W2MoGeC4 (P3m1)

This crystal was modelled from W2MoSiC4 (P3m1; itself made from SiC by substitution) by replacing Si by Ge.

r2SCAN: meta-GGA DFT (our DFT code), gave the structure
HSE06: hybrid DFT (our DFT code), relaxed for itself
PBEsol: plane-wave DFT (our DFT code), relaxed for itself
HSE12s+SOC: hybrid DFT (our DFT code), relaxed for itself

Computing times, on virtual CPUs of a shared AMD EPYC server
Method | k-points | One run
r2SCAN (our DFT code) | 14×14×4 | 63 s on 1 CPU
PBEsol (our DFT code) | 14×14×4 | 46 s on 1 CPU
r2SCAN-L (VASP) | 14×14×4 | not given
r2SCAN+rVV10 (our DFT code) | 14×14×4 | 50 s on 1 CPU
HSE06 (our DFT code) | 11×11×3 | 53 s on 4 CPUs
HSE12s+SOC (our DFT code) | 11×11×3 | 2.6 min on 16 CPUs
RPA@r2SCAN (VASP) | n/a | not given
One run is the wall time to compute the 8-atom cell from scratch, at fixed geometry with those k-points, plus any analysis of its bands, orbitals and charges, which differs between methods. The RPA's time for a cell covers about twenty starts of its program, on the primitive cell and several k-meshes, which count as one run.

The formation energy's elemental references include diamond-cubic C. HSE06 tends to make a metal's bands too wide and its moments too large, so a GGA is often nearer to measurement. HSE12s+SOC tends to make a metal's bands too wide and its moments too large, so a GGA is often nearer to measurement. HSE12s is a refit of the screened hybrid HSE06, with more exact exchange of half the range. The density of states is a broadened average over interpolated bands, and can be 20% or more from the value at the Fermi level itself.

Property | Method and value
Formation energy (eV/atom) | r2SCAN gives 0.490, HSE06 gives 0.619, PBEsol gives 0.549
Volume per atom (Å³) | r2SCAN gives 12.58, HSE06 gives 12.41, PBEsol gives 12.40, HSE12s+SOC gives 12.34
Bulk modulus (GPa) | HSE06 gives 238, PBEsol gives 229
Density of states at E_F (states/eV per atom) | r2SCAN gives 0.49, HSE06 gives 0.34, PBEsol gives 0.50, HSE12s+SOC gives 0.36
Shear modulus (GPa) | PBEsol gives 56
Debye temperature from elasticity (K) | PBEsol gives 349
Highest phonon at Γ (cm⁻¹) | r2SCAN gives 723, HSE06 gives 747, PBEsol gives 733

It has no band gap in r2SCAN, and the states at the Fermi level are mainly W d and Mo d. It has none in HSE06 or HSE12s+SOC either.

At 0 K, r2SCAN finds no imaginary vibration at the zone centre. In r2SCAN it is unstable against its elements. The RPA's numerical error is about 5 meV per atom in a crystal with a clear gap and 15 in one without, or at times three times that, so it doesn't resolve smaller differences. In RPA@r2SCAN (VASP), at the r2SCAN geometry, this crystal's formation energy from the elements is 0.582 eV/atom.

The crystal is trigonal (P3m1). Its primitive cell in POSCAR format:
W2MoGeC4
1.0
3.1745 0 0
-1.5873 2.7492 0
0 0 11.5295
C Ge Mo W
4 1 1 2
Direct
0 0 0.7601
0.6667 0.3333 0.257
0.3333 0.6667 0.5098
0.3333 0.6667 0.9962
0 0 0.9398
0.3333 0.6667 0.1778
0.6667 0.3333 0.429
0.3333 0.6667 0.6823